Relaxed structures: SnReSe4

Hydrostatic pressure was applied to SnReSe4. The atoms and the lattice relaxed at each pressure.

SnReSe4 (P-3m1), at 0.5 GPa, spin-polarized, relaxed in rev-vdW-DF2 (VASP):
{"group": "P-3m1", "cell": {"a": 3.692, "c": 11.65}, "sites": [["Re", "1b", 0, 0, 0.5], ["Se", "2d", "1/3", "2/3", 0.1421], ["Se", "2d", "1/3", "2/3", 0.6218], ["Sn", "1a", 0, 0, 0]]}

SnReSe4 (P-3m1), at 1 GPa, spin-polarized, relaxed in rev-vdW-DF2 (VASP):
{"group": "P-3m1", "cell": {"a": 3.685, "c": 11.558}, "sites": [["Re", "1b", 0, 0, 0.5], ["Se", "2d", "1/3", "2/3", 0.1433], ["Se", "2d", "1/3", "2/3", 0.6229], ["Sn", "1a", 0, 0, 0]]}

SnReSe4 (P-3m1), at 1.5 GPa, spin-polarized, relaxed in rev-vdW-DF2 (VASP):
{"group": "P-3m1", "cell": {"a": 3.678, "c": 11.476}, "sites": [["Re", "1b", 0, 0, 0.5], ["Se", "2d", "1/3", "2/3", 0.1443], ["Se", "2d", "1/3", "2/3", 0.6239], ["Sn", "1a", 0, 0, 0]]}

SnReSe4 (P-3m1), at 2 GPa, spin-polarized, relaxed in rev-vdW-DF2 (VASP):
{"group": "P-3m1", "cell": {"a": 3.672, "c": 11.404}, "sites": [["Re", "1b", 0, 0, 0.5], ["Se", "2d", "1/3", "2/3", 0.1451], ["Se", "2d", "1/3", "2/3", 0.6248], ["Sn", "1a", 0, 0, 0]]}
